Relaxed structures: NbC

The outermost plane of Nb on both faces of a (001) film of NbC was replaced by Sc, V or Hf. The film has 10 atoms in its cell. They relaxed, at the in-plane lattice that an earlier step gave it.

A (001) film of NbC, about 11 Å thick, with Sc for the outermost Nb, relaxed in PBE (GPAW):
10
Lattice="3.1698 0 0 0 3.1698 0 0 0 22.0592" pbc="T T F"
Sc 0 0 6.507
C 1.585 1.585 6.619
Nb 1.585 1.585 8.694
C 0 0 8.784
Nb 0 0 11.03
C 1.585 1.585 11.03
C 0 0 13.275
Nb 1.585 1.585 13.366
C 1.585 1.585 15.44
Sc 0 0 15.552

A (001) film of NbC, about 11 Å thick, with V for the outermost Nb, relaxed in PBE (GPAW):
10
Lattice="3.1698 0 0 0 3.1698 0 0 0 22.0592" pbc="T T F"
C 1.585 1.585 6.61
V 0 0 6.796
C 0 0 8.773
Nb 1.585 1.585 8.787
Nb 0 0 11.03
C 1.585 1.585 11.03
C 0 0 13.287
Nb 1.585 1.585 13.272
V 0 0 15.263
C 1.585 1.585 15.449
